BaAgIn2 (R3m)

BaAgIn2 was modelled from SrAgIn2 (R3m) by replacing Sr by Ba.

We optimised the atoms and lattice with plane-wave r2SCAN in our DFT code, keeping the symmetry. For comparison we relaxed it with the hybrid HSE06 (our DFT code).

Computing times, on virtual CPUs of a shared AMD EPYC server
Method | k-points | One run
r2SCAN (our DFT code) | 9×9×9 | 72 s on 1 CPU
MS0 (VASP) | 9×9×9 | not given
r2SCAN+SOC (our DFT code) | 9×9×9 | 93 s on 2 CPUs
HSE06 (our DFT code) | 9×9×9 | 52 s on 8 CPUs
One run is the wall time to compute the 4-atom cell from scratch, at fixed geometry with those k-points, plus any analysis of its bands, orbitals and charges, which differs between methods.

The plasma energy is the unscreened one, from the bands' slopes on the Fermi surface, which was sampled on a fine grid of its own, and not on the k-mesh. It is not the plasmon's energy, which is shifted by transitions between bands. Among metals that have been measured, Drude fits to optical data mostly come within 10% of such values for simple and noble metals. They are up to about 40% lower for transition metals and their compounds, and lower still for strongly correlated ones. The mean over directions is a root mean square. The resistivity is only the part that phonons cause in a perfect, ordered crystal, by the Boltzmann equation with harmonic phonons and no thermal expansion. In tests, half of 74 compounds measured 1.1 to 2 times r2SCAN's value, or 1.2 to 2.1 times PBEsol's, in part from their defects. A quarter measured more, carbides often several times as much, and a few about a third less than was computed. The mean over directions is the inverse of the mean conductivity, and is near a polycrystal's value. HSE06 tends to make a metal's bands too wide and its moments too large, so a GGA is often nearer to measurement.

The crystal is trigonal (R3m). Its primitive cell in extended XYZ format, in Å:
4
Lattice="-2.3967 4.1512 0 2.3967 4.1512 0 -2.3967 -1.3837 -6.2664" pbc="T T T"
Ba -2.397 4.151 -0.046
Ag -2.397 4.151 -3.541
In -2.397 1.384 -3.89
In 0 2.767 -2.385

Property | r2SCAN | HSE06
Formation energy (eV/atom) | −0.405 | −0.364
Volume per atom (Å³) | 31.17 | 31.51
Resistivity from phonons at 300 K (mean over directions), in μΩ cm | 29.8 | n/a
Drude plasma energy (mean over directions), in eV | 4.33 | n/a

It has no band gap in r2SCAN. It has none in HSE06 either.

At 0 K, r2SCAN finds no imaginary vibration in a supercell of 256 atoms.